Relaxed structures from a DFT study of As on Al's site in Y3Al5O12 (Ia-3d)

They can include metastable forms and reference structures, such as a clean host or a free molecule. Learned potentials proposed many of the starting structures, and made any amorphous part.

A periodic cell (20 Al, 48 O and 12 Y atoms), relaxed in r2SCAN:
80
Lattice="6.0052 6.0052 -6.0052 6.0052 6.0052 6.0052 6.0052 -6.0052 -6.0052" pbc="T T T"
O 11.641 0.604 -10.223
Al 10.509 0 -9.008
O 13.226 2.399 -8.638
O 9.378 1.216 -8.404
Al 12.011 3.003 -7.506
O 8.404 3.372 -7.22
O 7.792 -0.37 -6.609
O 6.609 -4.218 -6.375
O 11.407 1.787 -6.375
O 12.614 4.218 -6.374
Al 9.008 -1.501 -6.005
Al 6.005 0 -6.005
Y 9.008 1.501 -6.005
Al 9.008 4.504 -6.005
Y 15.013 4.505 -6.005
O 6.609 1.787 -5.636
O 10.223 -0.37 -5.401
O 7.792 5.635 -5.401
O 13.798 6.375 -5.401
O 8.404 -2.633 -4.79
O 14.409 2.633 -4.79
O 9.612 3.372 -4.79
Y 6.005 -3.003 -4.504
Al 6.005 3.003 -4.504
Y 12.01 3.003 -4.504
O 6.375 -0.603 -4.218
O 12.38 0.604 -4.218
O 11.641 5.402 -4.218
O 8.638 1.215 -3.607
O 15.383 4.79 -3.607
O 9.377 7.221 -3.607
O 4.79 2.399 -3.372
O 7.22 3.606 -3.372
O 13.226 8.404 -3.372
Al 3.003 -3.003 -3.003
Y 4.503 0 -3.003
Al 7.507 0 -3.003
Y 10.508 0 -3.003
Al 3.003 3.003 -3.003
Al 9.008 3.003 -3.003
Y 7.507 6.005 -3.003
Al 10.509 6.005 -3.003
Y 13.512 6.005 -3.003
O 4.79 -2.399 -2.633
O 10.795 2.399 -2.633
O 13.226 3.607 -2.633
O 8.638 -1.215 -2.399
O 2.632 1.215 -2.399
O 9.377 4.79 -2.398
O 6.375 0.604 -1.787
O 5.636 5.401 -1.788
O 11.64 6.609 -1.787
Y 6.005 3.003 -1.501
Al 12.01 3.003 -1.501
Y 12.01 9.008 -1.501
O 8.404 2.633 -1.215
O 3.606 3.372 -1.215
O 9.611 8.638 -1.215
O 4.218 -0.37 -0.604
O 10.223 0.37 -0.604
O 7.792 6.375 -0.604
O 11.406 4.218 -0.369
Al 0 0 0
Al 6.005 0 0
Y 3.003 1.501 0
Al 9.008 1.502 0
Y 9.008 4.505 0
Al 6.005 6.005 0
Al 9.008 7.507 0
O 5.401 1.788 0.369
O 6.609 4.218 0.37
O 11.407 10.223 0.37
O 10.223 6.375 0.604
O 9.612 2.633 1.215
Al 6.005 3.002 1.501
O 8.637 4.79 2.399
O 4.79 3.607 2.633
Al 3.003 3.003 3.003
Al 7.506 6.005 3.003
O 6.374 5.401 4.218

A periodic cell (19 Al, 1 As, 48 O and 12 Y atoms, charge +2), relaxed in r2SCAN:
80
Lattice="6.0052 6.0052 -6.0052 6.0052 6.0052 6.0052 6.0052 -6.0052 -6.0052" pbc="T T T"
O 11.668 0.542 -10.284
Al 10.499 -0.03 -9.01
O 13.218 2.389 -8.638
O 9.398 1.212 -8.428
Al 12.003 2.993 -7.496
O 8.375 3.371 -7.232
O 7.791 -0.352 -6.618
O 6.549 -4.278 -6.353
O 11.401 1.785 -6.359
O 12.614 4.216 -6.375
Al 8.998 -1.489 -6.016
Y 9.008 1.502 -6.02
Al 9.01 4.492 -6.037
Y 14.925 4.467 -6.019
O 6.586 1.801 -5.644
O 7.733 5.659 -5.465
O 10.222 -0.369 -5.404
O 13.813 6.37 -5.427
O 8.395 -2.63 -4.8
O 14.396 2.622 -4.791
O 9.591 3.39 -4.795
Y 6.02 -2.912 -4.473
Al 6.036 3.003 -4.491
Y 12 3.003 -4.502
O 6.374 -0.601 -4.216
O 12.377 0.581 -4.206
O 11.658 5.396 -4.222
O 8.628 1.214 -3.622
O 15.383 4.78 -3.639
O 9.38 7.213 -3.62
O 4.794 2.42 -3.391
O 7.233 3.638 -3.374
O 13.228 8.389 -3.386
Y 10.477 -0.012 -3.094
Al 3.005 -3.003 -3.004
Y 4.501 0.011 -3.006
Al 7.496 0.009 -2.995
Al 3.004 3.003 -3.003
Al 9.009 3.003 -3.004
Al 10.52 5.997 -3.015
Y 13.514 5.994 -3.003
Y 7.547 6.018 -2.914
O 4.793 -2.385 -2.623
O 10.786 2.367 -2.636
O 13.224 3.585 -2.616
O 8.638 -1.206 -2.39
O 2.635 1.227 -2.368
O 9.391 4.79 -2.386
O 6.359 0.61 -1.787
O 5.644 5.425 -1.802
O 11.642 6.608 -1.793
Y 6.019 3.005 -1.508
Al 11.982 3.002 -1.516
Y 12 8.917 -1.542
O 8.427 2.614 -1.214
O 3.622 3.384 -1.216
O 9.624 8.638 -1.209
O 4.206 -0.363 -0.583
O 7.798 6.375 -0.604
O 10.285 0.344 -0.543
O 11.431 4.205 -0.366
As 0.002 0 -0.002
Al 6.006 0.001 -0.001
Y 3.092 1.536 0.013
Al 9.011 1.515 0.028
Y 9.011 4.502 0.009
Al 6.008 6.005 -0.001
Al 12.011 6.005 -0.002
Al 9.02 7.498 0.007
O 11.471 10.282 0.343
O 5.404 1.793 0.366
O 6.616 4.219 0.352
O 10.226 6.359 0.608
O 9.645 2.634 1.225
Al 6.015 3.013 1.491
O 8.621 4.792 2.419
O 4.798 3.619 2.629
Al 3.003 3.003 3.001
Al 7.521 6.034 3.002
O 6.352 5.463 4.277

A periodic cell (19 Al, 1 As, 48 O and 12 Y atoms), relaxed in r2SCAN:
80
Lattice="6.0052 6.0052 -6.0052 6.0052 6.0052 6.0052 6.0052 -6.0052 -6.0052" pbc="T T T"
O 11.638 0.735 -10.071
Al 10.492 0.013 -8.949
O 13.236 2.422 -8.635
O 9.344 1.222 -8.378
Al 12.006 3.002 -7.516
O 8.409 3.393 -7.219
O 7.782 -0.383 -6.619
O 6.721 -4.065 -6.39
O 11.402 1.783 -6.397
O 12.608 4.216 -6.381
Al 9.002 -1.5 -6.014
Al 12.006 0.002 -6.011
Y 8.988 1.503 -6.018
Al 9.073 4.491 -6.007
Y 14.969 4.499 -6.038
O 6.634 1.764 -5.645
O 10.213 -0.36 -5.413
O 13.771 6.376 -5.383
O 7.943 5.639 -5.296
O 8.416 -2.62 -4.787
O 14.409 2.639 -4.797
O 9.644 3.345 -4.798
Y 6.026 -2.96 -4.501
Al 5.995 2.94 -4.496
Y 12.007 2.999 -4.515
O 12.375 0.636 -4.25
O 6.37 -0.594 -4.218
O 11.62 5.404 -4.235
O 8.636 1.222 -3.615
O 15.397 4.806 -3.604
O 9.384 7.237 -3.599
O 7.207 3.603 -3.397
O 13.226 8.408 -3.382
O 4.788 2.366 -3.348
Y 10.492 -0.02 -3.051
Al 9.007 -2.999 -3.013
Y 4.502 0.006 -2.997
Al 7.51 0.005 -3.007
Al 9.005 3.009 -3.013
Al 15.013 3.009 -3.011
Y 7.516 6.038 -2.971
Al 10.502 6.008 -3.015
Y 13.503 6.009 -3.024
O 13.226 3.643 -2.671
O 4.788 -2.396 -2.641
O 10.802 2.411 -2.628
O 8.627 -1.226 -2.424
O 2.614 1.212 -2.413
O 9.373 4.794 -2.406
O 6.391 0.607 -1.786
O 5.635 5.379 -1.767
O 11.639 6.606 -1.8
Y 6.005 3.024 -1.503
Al 12.012 3.076 -1.528
Y 11.985 8.964 -1.526
O 8.367 2.668 -1.226
O 3.603 3.376 -1.223
O 9.59 8.633 -1.238
O 10.065 0.379 -0.736
O 4.242 -0.364 -0.64
O 7.794 6.378 -0.607
O 11.377 4.247 -0.373
Al 6.003 0.005 -0.007
As 12.015 0.009 -0.011
Y 3.045 1.516 0.019
Al 8.938 1.523 -0.015
Y 9.017 4.514 -0.006
Al 12.009 6.008 -0.008
Al 9.01 7.515 -0.007
O 5.405 1.798 0.357
O 6.609 4.23 0.382
O 11.279 10.064 0.358
O 10.23 6.397 0.598
O 9.602 2.623 1.196
Al 6.004 3.01 1.498
O 8.666 4.792 2.356
O 4.775 3.596 2.616
Al 7.523 6.004 2.928
Al 9.006 3.006 2.994
O 6.376 5.292 4.059

A periodic cell (19 Al, 1 As, 48 O and 12 Y atoms, charge +1, atomic moments summing to 0.9 μB), relaxed in r2SCAN:
80
Lattice="6.0052 6.0052 -6.0052 6.0052 6.0052 6.0052 6.0052 -6.0052 -6.0052" pbc="T T T"
O 11.647 0.638 -10.172
Al 10.493 -0.013 -8.971
O 13.23 2.401 -8.632
O 9.372 1.217 -8.398
Al 12.007 2.995 -7.503
O 8.393 3.381 -7.224
O 7.788 -0.371 -6.617
O 6.644 -4.165 -6.372
O 11.401 1.781 -6.378
O 12.614 4.214 -6.376
Al 9.002 -1.497 -6.012
Al 6.007 0 -6.007
Y 9.002 1.5 -6.014
Al 9.048 4.486 -6.02
Y 14.949 4.481 -6.024
O 6.614 1.778 -5.641
O 10.221 -0.369 -5.405
O 7.846 5.641 -5.37
O 13.79 6.372 -5.399
O 8.408 -2.626 -4.789
O 14.406 2.627 -4.791
O 9.621 3.366 -4.79
Y 6.024 -2.938 -4.481
Al 6.019 2.964 -4.488
Y 12.004 2.995 -4.51
O 6.376 -0.601 -4.216
O 12.378 0.608 -4.229
O 11.64 5.396 -4.226
O 8.634 1.216 -3.614
O 15.393 4.788 -3.621
O 9.386 7.223 -3.606
O 4.79 2.39 -3.367
O 7.223 3.619 -3.382
O 13.227 8.399 -3.38
Y 10.487 -0.017 -3.069
Al 3.004 -3.002 -3.004
Y 4.509 0.007 -2.997
Al 7.503 0.006 -2.997
Al 3.004 3.003 -3.004
Al 9.009 3.003 -3.005
Al 10.516 6 -3.012
Y 13.512 5.998 -3.012
Y 7.53 6.023 -2.94
O 4.791 -2.394 -2.628
O 10.795 2.387 -2.627
O 13.228 3.615 -2.642
O 8.633 -1.217 -2.403
O 2.626 1.217 -2.388
O 9.385 4.79 -2.395
O 6.378 0.611 -1.782
O 5.64 5.398 -1.779
O 11.643 6.607 -1.793
Y 6.015 3.01 -1.501
Al 11.999 3.042 -1.521
Y 11.995 8.943 -1.526
O 8.398 2.64 -1.219
O 3.613 3.378 -1.218
O 9.611 8.631 -1.219
O 4.228 -0.365 -0.609
O 10.172 0.365 -0.639
O 7.798 6.374 -0.604
O 11.404 4.227 -0.368
As 0.001 0 -0.002
Al 6.007 0 -0.002
Y 3.069 1.525 0.016
Al 8.971 1.52 0.011
Y 9.016 4.505 0.006
Al 6.007 6.006 -0.002
Al 9.016 7.502 0.003
O 5.405 1.792 0.367
O 6.617 4.224 0.369
O 11.374 10.171 0.363
O 10.231 6.377 0.608
O 9.626 2.625 1.215
Al 6.012 3.01 1.494
O 8.646 4.789 2.39
O 4.789 3.604 2.624
Al 3.004 3.003 3.001
Al 7.525 6.018 2.962
O 6.371 5.368 4.163

A periodic cell (19 Al, 1 As, 48 O and 12 Y atoms, charge +2), relaxed in r2SCAN:
80
Lattice="6.0052 6.0052 -6.0052 6.0052 6.0052 6.0052 6.0052 -6.0052 -6.0052" pbc="T T T"
O 11.643 0.623 -10.21
Al 10.509 0 -9.009
Al 9.015 2.996 -8.991
O 13.256 2.398 -8.64
O 9.378 1.203 -8.386
Al 12.02 3.01 -7.505
O 8.406 3.379 -7.212
O 7.763 -0.37 -6.612
O 6.609 -4.209 -6.384
O 11.426 1.768 -6.395
O 12.584 4.231 -6.338
Al 5.999 -5.988 -5.999
Al 9 -1.503 -5.999
Y 9.015 1.499 -6.015
Al 9.012 4.513 -5.999
Y 15.023 4.505 -5.997
Al 6.011 -0.034 -5.924
O 6.578 1.773 -5.675
O 10.217 -0.37 -5.406
O 7.807 5.661 -5.375
O 13.768 6.375 -5.4
O 8.436 -2.67 -4.777
O 14.412 2.626 -4.801
O 9.626 3.381 -4.782
Y 5.996 -3.012 -4.509
Y 12.044 2.907 -4.515
Al 6.014 2.995 -4.507
O 6.379 -0.63 -4.199
O 12.386 0.593 -4.228
O 11.575 5.416 -4.181
O 8.635 1.196 -3.633
O 15.383 4.802 -3.627
O 9.443 7.183 -3.594
O 4.797 2.403 -3.373
O 7.25 3.607 -3.373
O 13.211 8.376 -3.347
Al 9.003 -2.92 -2.97
Y 4.496 0 -3.005
Al 7.506 0.001 -3.003
Y 10.516 0.001 -3.002
Al 9.004 2.922 -3.037
Y 7.432 6.004 -3.004
As 10.509 6.005 -3.003
Y 13.593 6.005 -3.002
O 10.797 2.397 -2.65
O 13.211 3.635 -2.659
O 4.798 -2.404 -2.634
O 8.634 -1.195 -2.374
O 2.628 1.224 -2.41
O 9.444 4.826 -2.415
O 6.379 0.628 -1.807
O 5.637 5.383 -1.802
O 11.575 6.594 -1.826
Y 5.997 3.011 -1.503
Al 12.008 3.01 -1.511
Y 12.042 9.104 -1.489
O 8.435 2.671 -1.23
O 3.588 3.392 -1.236
O 9.625 8.629 -1.226
O 4.218 -0.354 -0.607
O 10.217 0.37 -0.6
O 7.808 6.349 -0.633
O 11.393 4.228 -0.381
Al 6.01 0.033 -0.081
Y 2.971 1.513 -0.097
Al 9 1.503 -0.008
Al 5.999 5.987 -0.008
Al 9.013 7.498 -0.009
Y 8.979 4.492 0.096
O 5.388 1.778 0.378
O 6.608 4.209 0.376
O 11.426 10.243 0.389
O 10.223 6.359 0.605
O 9.593 2.613 1.234
Al 6.002 2.995 1.509
O 8.633 4.781 2.408
O 4.791 3.608 2.648
Al 7.507 6.006 3.002
Al 9.015 9.014 2.984
O 6.38 5.412 4.226

A periodic cell (19 Al, 1 As, 48 O and 12 Y atoms), relaxed in r2SCAN:
80
Lattice="6.0052 6.0052 -6.0052 6.0052 6.0052 6.0052 6.0052 -6.0052 -6.0052" pbc="T T T"
O 11.629 0.607 -10.231
Al 9.001 -3.001 -9.001
Al 10.519 0.002 -9.005
Al 9.034 3.007 -9
O 13.258 2.377 -8.655
O 9.399 1.224 -8.399
Al 12.031 2.986 -7.517
O 8.424 3.364 -7.201
O 7.812 -0.381 -6.587
O 6.612 -4.203 -6.386
O 11.379 1.809 -6.364
O 12.655 4.207 -6.416
Al 9.025 -1.516 -5.984
Al 6.021 -0.011 -5.993
Al 12.001 0.021 -5.984
Y 9.002 1.504 -5.976
Al 9.015 4.512 -5.991
Y 15.036 4.499 -6.008
O 6.598 1.768 -5.645
O 10.227 -0.369 -5.38
O 7.8 5.655 -5.399
O 13.863 6.357 -5.427
O 8.47 -2.698 -4.771
O 14.415 2.651 -4.78
O 9.601 3.421 -4.732
Y 6.011 -3.004 -4.525
Al 5.952 2.964 -4.524
Y 12.013 3.024 -4.509
O 11.832 5.471 -4.353
O 6.388 -0.631 -4.226
O 12.368 0.631 -4.187
O 8.642 1.196 -3.622
O 15.402 4.788 -3.6
O 9.506 7.071 -3.54
O 4.756 2.372 -3.373
O 7.16 3.53 -3.417
O 13.261 8.411 -3.393
Y 4.5 -0.002 -3.019
Al 7.517 -0.021 -3.016
Y 10.52 0.017 -2.984
Al 8.918 2.962 -2.957
Y 7.476 6.022 -2.981
Y 13.579 6.036 -3.031
Al 9.046 9.004 -2.974
As 10.605 5.705 -2.925
O 4.816 -2.409 -2.645
O 10.757 2.431 -2.618
O 13.221 3.618 -2.639
O 8.66 -1.222 -2.408
O 2.631 1.216 -2.383
O 8.909 4.678 -2.147
O 6.372 0.591 -1.83
O 5.629 5.414 -1.774
O 11.736 6.7 -1.8
Y 6.015 3.03 -1.522
Al 12 3.022 -1.509
Y 12.049 9.032 -1.51
O 8.335 2.52 -1.187
O 3.606 3.374 -1.215
O 9.626 8.625 -1.21
O 4.236 -0.382 -0.616
O 10.262 0.36 -0.618
O 7.742 6.44 -0.537
O 11.402 4.241 -0.383
Al 6.065 0.024 -0.082
Al 0.015 0 0.001
Y 3.033 1.479 -0.038
Al 9.058 1.485 0.005
Y 8.928 4.492 0.043
Al 9.007 7.511 0.018
O 5.419 1.796 0.328
O 6.592 4.232 0.383
O 11.404 10.213 0.359
O 10.223 6.362 0.591
O 9.64 2.633 1.216
Al 6.015 2.982 1.492
O 8.638 4.792 2.43
O 4.807 3.579 2.638
Al 7.507 6.013 3.014
O 6.388 5.394 4.224

A periodic cell (19 Al, 1 As, 48 O and 12 Y atoms, charge -2), relaxed in r2SCAN:
80
Lattice="6.0052 6.0052 -6.0052 6.0052 6.0052 6.0052 6.0052 -6.0052 -6.0052" pbc="T T T"
O 11.693 0.583 -10.231
Al 10.575 -0.006 -9.011
O 13.197 2.495 -8.589
O 9.438 1.22 -8.433
Al 11.974 3.036 -7.486
O 8.439 3.353 -7.226
O 7.888 -0.355 -6.586
O 6.602 -4.226 -6.402
O 11.4 1.817 -6.355
O 12.585 4.236 -6.353
Al 9.082 -1.469 -6.022
Y 9.013 1.504 -6.012
Al 9.012 4.489 -5.998
Y 15.018 4.483 -6.035
Al 6.017 5.97 -6.007
Al 6.088 -0.019 -5.943
O 6.662 1.796 -5.574
O 7.76 5.569 -5.461
O 10.272 -0.33 -5.413
O 13.819 6.332 -5.379
O 8.312 -2.447 -4.827
O 14.446 2.644 -4.835
O 9.606 3.369 -4.765
Y 6.041 -3.04 -4.497
Al 5.968 2.99 -4.515
Y 11.962 3.049 -4.48
O 6.372 -0.587 -4.188
O 12.381 0.63 -4.212
O 11.684 5.405 -4.22
O 8.962 7.448 -3.962
O 8.655 1.188 -3.616
O 15.435 4.783 -3.608
O 4.771 2.377 -3.374
O 7.17 3.549 -3.398
O 13.309 8.473 -3.414
Al 8.929 -2.906 -3.085
Al 3.03 -2.984 -3.02
Y 4.497 0.011 -3.024
Al 7.503 0.016 -2.987
Y 10.523 -0.002 -3.004
Al 8.949 2.947 -2.959
Y 7.678 5.959 -2.984
Y 13.566 6.015 -3.012
As 10.708 6.676 -3.027
O 4.784 -2.375 -2.642
O 10.789 2.396 -2.608
O 13.24 3.603 -2.647
O 8.625 -1.181 -2.35
O 2.617 1.227 -2.449
O 9.076 4.54 -2.172
O 6.35 0.576 -1.792
O 5.681 5.405 -1.779
O 12.012 6.662 -1.618
Y 6.033 3.02 -1.496
Al 12.011 3.029 -1.503
Y 12.044 8.956 -1.547
O 9.625 8.596 -1.303
O 8.313 2.445 -1.18
O 3.621 3.385 -1.232
O 4.196 -0.375 -0.618
O 10.244 0.34 -0.587
O 7.784 6.383 -0.556
O 11.466 4.224 -0.34
Y 2.933 1.515 -0.084
Y 9.013 4.467 -0.05
Al 5.992 0.008 -0.009
Al 9.028 1.454 0.042
Al 6.03 5.999 0.014
Al 9.038 7.489 -0.041
O 5.374 1.775 0.285
O 11.366 10.181 0.333
O 6.576 4.174 0.403
O 10.257 6.377 0.58
O 9.664 2.62 1.2
Al 5.928 2.894 1.549
O 8.662 4.808 2.403
O 4.732 3.743 2.575
Al 7.506 5.997 2.98
Al 9.021 9.012 2.975
O 6.385 5.395 4.201

A periodic cell (19 Al, 1 As, 48 O and 12 Y atoms, charge -1, atomic moments summing to 0.7 μB), relaxed in r2SCAN:
80
Lattice="6.0052 6.0052 -6.0052 6.0052 6.0052 6.0052 6.0052 -6.0052 -6.0052" pbc="T T T"
O 11.664 0.587 -10.238
Al 10.551 -0.001 -9.014
O 13.183 2.485 -8.6
O 9.417 1.22 -8.428
Al 11.969 3.037 -7.488
O 8.426 3.354 -7.228
O 7.883 -0.361 -6.576
O 6.599 -4.225 -6.397
O 11.398 1.808 -6.362
O 12.588 4.236 -6.353
Al 9.077 -1.485 -6.01
Y 9.022 1.504 -5.999
Al 9.012 4.494 -6.007
Y 15.014 4.489 -6.037
Al 6.085 -0.017 -5.938
O 6.661 1.799 -5.582
O 7.749 5.57 -5.467
O 10.27 -0.349 -5.392
O 13.817 6.349 -5.391
O 8.338 -2.507 -4.82
O 14.433 2.645 -4.822
O 9.614 3.376 -4.778
Y 6.02 -3.031 -4.499
Al 5.981 2.996 -4.509
Y 11.989 3.012 -4.483
O 6.376 -0.592 -4.185
O 12.384 0.627 -4.216
O 11.696 5.389 -4.21
O 8.971 7.361 -3.89
O 8.656 1.206 -3.605
O 15.429 4.778 -3.609
O 4.781 2.38 -3.372
O 7.182 3.574 -3.382
O 13.266 8.443 -3.399
Al 8.926 -2.942 -3.061
As 10.709 6.559 -3.065
Y 4.493 0.002 -3.016
Al 7.509 0.02 -2.988
Y 10.519 0 -3.009
Al 8.985 2.992 -2.98
Y 7.57 5.945 -3.001
Y 13.592 5.986 -2.997
O 4.772 -2.373 -2.638
O 10.797 2.402 -2.618
O 13.248 3.605 -2.638
O 8.633 -1.192 -2.37
O 2.622 1.222 -2.434
O 9.19 4.668 -2.27
O 6.362 0.599 -1.786
O 5.649 5.405 -1.779
O 11.974 6.64 -1.638
Y 6.017 3.006 -1.497
Al 12.015 3.027 -1.503
Y 12.046 8.989 -1.513
O 9.616 8.587 -1.289
O 8.356 2.538 -1.199
O 3.627 3.374 -1.224
O 4.205 -0.362 -0.603
O 10.232 0.349 -0.603
O 7.785 6.384 -0.575
O 11.457 4.226 -0.344
Y 2.926 1.512 -0.059
Y 9.033 4.491 -0.064
Al 6.004 0.013 -0.014
Al 9.022 1.478 0.018
Al 6.026 6.009 0.005
Al 9.027 7.495 -0.023
Al 12.009 11.986 -0.011
O 5.394 1.78 0.34
O 11.369 10.19 0.341
O 6.6 4.204 0.376
O 10.255 6.38 0.582
O 9.641 2.631 1.2
Al 5.981 2.973 1.51
O 8.647 4.801 2.392
O 4.755 3.651 2.602
Al 9.02 3.017 2.982
Al 7.507 6 2.984
Al 9.024 9.005 2.984
O 6.374 5.388 4.194

A periodic cell (19 Al, 1 As, 48 O and 12 Y atoms, charge +1, atomic moments summing to 0.8 μB), relaxed in r2SCAN:
80
Lattice="6.0052 6.0052 -6.0052 6.0052 6.0052 6.0052 6.0052 -6.0052 -6.0052" pbc="T T T"
O 11.636 0.612 -10.219
Al 10.513 -0.003 -9.004
Al 9.025 2.998 -8.994
Al 15.035 3.031 -8.976
O 13.256 2.378 -8.65
O 9.39 1.211 -8.389
Al 12.027 2.993 -7.513
O 8.417 3.37 -7.204
O 7.793 -0.378 -6.597
O 6.613 -4.21 -6.382
O 11.405 1.784 -6.378
O 12.627 4.213 -6.383
Al 9.015 -1.514 -5.988
Al 6.018 -0.022 -5.961
Y 9.014 1.498 -5.992
Al 9.015 4.51 -5.991
Y 15.03 4.501 -6.001
O 6.595 1.771 -5.652
O 10.226 -0.374 -5.391
O 7.804 5.656 -5.384
O 13.817 6.364 -5.413
O 8.455 -2.69 -4.772
O 14.413 2.633 -4.787
O 9.615 3.398 -4.754
Y 6.005 -3.006 -4.518
Al 5.987 2.981 -4.511
Y 12.032 2.963 -4.512
O 11.735 5.439 -4.284
O 6.386 -0.631 -4.213
O 12.38 0.609 -4.206
O 8.641 1.196 -3.621
O 15.394 4.791 -3.611
O 9.486 7.112 -3.549
O 4.777 2.384 -3.374
O 7.202 3.571 -3.383
O 13.24 8.393 -3.368
Y 4.501 -0.004 -3.01
Al 7.516 -0.015 -3.007
Y 10.52 0.003 -2.994
Al 8.964 2.942 -2.996
Y 7.453 6.016 -2.993
Y 13.587 6.015 -3.011
As 10.553 5.826 -2.948
O 4.808 -2.41 -2.639
O 10.781 2.415 -2.635
O 13.223 3.618 -2.644
O 8.65 -1.218 -2.393
O 2.633 1.215 -2.393
O 9.162 4.738 -2.272
O 6.378 0.604 -1.816
O 5.636 5.396 -1.787
O 11.662 6.661 -1.8
Y 6.001 3.009 -1.507
Al 12.008 3.01 -1.509
Y 12.045 9.063 -1.495
O 8.38 2.598 -1.203
O 3.601 3.378 -1.222
O 9.624 8.627 -1.213
O 4.228 -0.372 -0.609
O 10.24 0.364 -0.609
O 7.775 6.389 -0.582
O 11.4 4.233 -0.386
Al 6.037 0.02 -0.075
Y 3.007 1.494 -0.06
Al 0.006 0.007 0.006
Al 9.027 1.492 0.001
Al 6.001 6.002 0.009
Al 9.011 7.501 0.006
Y 8.958 4.487 0.066
O 5.405 1.782 0.355
O 6.604 4.215 0.381
O 11.416 10.227 0.377
O 10.224 6.356 0.598
O 9.621 2.622 1.225
Al 6.011 2.983 1.503
O 8.638 4.784 2.417
O 4.803 3.59 2.647
Al 7.509 6.005 3.01
Al 9.009 9.008 3
O 6.386 5.4 4.227

A periodic cell (39 Al, 1 As, 96 O and 24 Y atoms, charge +2), relaxed in r2SCAN:
160
Lattice="0 0 -12.0104 0 12.0104 0 12.0104 0 0" pbc="T T T"
Y 3.097 1.539 -11.998
Al 9.007 1.517 -11.975
Al 2.999 4.519 -12.007
O 11.475 10.28 -11.665
O 5.408 1.789 -11.64
O 6.622 4.216 -11.645
O 0.584 7.806 -11.646
O 1.731 11.665 -11.475
O 7.807 0.365 -11.428
O 4.217 5.638 -11.399
O 10.228 6.361 -11.411
O 9.655 2.63 -10.786
O 2.376 3.369 -10.807
O 8.395 8.631 -10.809
O 3.586 9.401 -10.801
Al 6.018 3.009 -10.506
Y 0.013 3.098 -10.471
Al 0.035 9.007 -10.493
Y 5.998 8.997 -10.503
O 11.666 0.535 -10.28
O 0.371 5.408 -10.221
O 6.375 6.609 -10.224
O 5.65 11.411 -10.227
O 9.381 10.786 -9.655
O 3.368 1.203 -9.635
O 8.646 4.786 -9.615
O 2.628 7.234 -9.618
O 7.235 2.392 -9.384
O 4.787 3.597 -9.383
O 10.801 8.425 -9.401
O 1.226 9.654 -9.381
Al 4.519 0.003 -9.012
Y 7.503 -0.001 -8.997
Al 3.007 3.007 -9.004
Al 9.013 3.007 -9.003
Al 1.505 6.017 -9.002
Y 4.506 6.008 -9.003
Al 7.508 6.001 -9.011
Y 10.503 6.014 -8.997
Al 3.008 9.013 -9.003
Al 9.003 9.003 -9.013
Al 10.494 11.975 -9.007
Y 1.539 0.013 -8.913
O 1.204 2.376 -8.642
O 10.809 3.616 -8.631
O 4.789 8.414 -8.644
O 7.225 9.615 -8.645
O 9.402 1.21 -8.425
O 2.628 4.787 -8.414
O 8.644 7.222 -8.413
O 3.379 10.809 -8.395
O 5.638 0.612 -7.794
O 6.376 5.396 -7.795
O 0.365 6.621 -7.795
O 11.646 11.427 -7.807
Al 0.003 2.998 -7.492
Y 6.008 3.007 -7.505
Y 0.001 8.997 -7.503
Al 6.01 9.011 -7.508
O 3.597 2.627 -7.224
O 8.414 3.367 -7.222
O 2.396 8.645 -7.225
O 9.619 9.384 -7.234
O 1.789 0.371 -6.603
O 10.225 5.636 -6.609
O 4.216 6.377 -6.614
O 7.795 11.645 -6.621
O 11.412 1.783 -6.361
O 0.612 4.217 -6.373
O 6.615 7.795 -6.376
O 5.402 10.224 -6.375
Al 0 0 -6.005
Al 6.005 0 -6.005
Al 3.009 1.505 -5.993
Y 8.997 1.508 -6.013
Y 3.007 4.506 -6.003
Al 9.011 4.503 -6.001
Al 0 6.005 -6.005
Al 6.005 6.005 -6.005
Al 3 7.508 -6.01
Y 9.004 7.505 -6.007
Y 3.014 10.503 -5.997
Al 9.002 10.506 -6.017
O 6.609 1.786 -5.636
O 5.396 4.216 -5.634
O 11.399 7.794 -5.638
O 0.599 10.228 -5.65
O 4.216 0.365 -5.389
O 7.794 5.634 -5.396
O 1.786 6.375 -5.402
O 10.222 11.64 -5.408
O 2.393 2.627 -4.776
O 9.615 3.366 -4.786
O 3.597 8.644 -4.789
O 8.414 9.384 -4.787
Y -0.001 3.014 -4.508
Al 6.001 3 -4.503
Y 6.003 9.004 -4.506
Al 12.008 9.012 -4.519
O 0.365 0.584 -4.204
O 11.646 5.389 -4.215
O 5.635 6.614 -4.216
O 6.372 11.399 -4.217
O 8.631 1.202 -3.616
O 3.366 4.789 -3.598
O 9.383 7.224 -3.597
O 2.609 10.801 -3.586
O 4.786 2.396 -3.366
O 7.222 3.597 -3.367
O 1.202 8.395 -3.38
O 10.807 9.635 -3.368
Y 10.472 11.998 -3.097
Al 1.517 0.035 -3.004
Y 4.508 0.001 -3.014
Al 3.008 3.008 -2.998
Al 9.003 2.997 -3.008
Y 1.508 5.997 -3.014
Al 4.503 6.01 -3
Y 7.505 6.003 -3.008
Al 10.506 5.993 -3.009
Al 2.998 9.003 -3.008
Al 9.004 9.004 -3.007
Al 7.492 12.008 -2.999
O 10.785 2.356 -2.63
O 1.21 3.585 -2.61
O 7.224 8.414 -2.627
O 4.776 9.618 -2.627
O 2.63 1.225 -2.356
O 9.383 4.776 -2.393
O 3.365 7.225 -2.396
O 8.642 10.807 -2.376
O 6.361 0.6 -1.783
O 5.636 5.401 -1.787
O 11.64 6.603 -1.789
O 0.345 11.475 -1.731
Y 6.013 3.013 -1.508
Al 11.976 3.004 -1.518
Y 11.998 8.913 -1.539
Al 5.993 9.002 -1.505
O 8.425 2.609 -1.21
O 3.616 3.38 -1.202
O 9.635 8.642 -1.204
O 2.356 9.381 -1.225
O 1.783 5.65 -0.599
O 7.794 6.373 -0.612
O 4.204 11.646 -0.583
O 10.28 0.346 -0.536
O 11.428 4.204 -0.365
O 5.389 7.795 -0.366
O 6.603 10.221 -0.371
O 0.536 1.731 -0.346
As 0 0 0
Al 6.005 0 0
Y 8.997 4.508 0.001
Al 0 6.005 0
Al 6.005 6.005 0
Y 3.014 7.503 -0.001
Al 9.012 7.492 -0.003
Al 3.004 10.493 -0.035
Y 8.914 10.472 -0.013
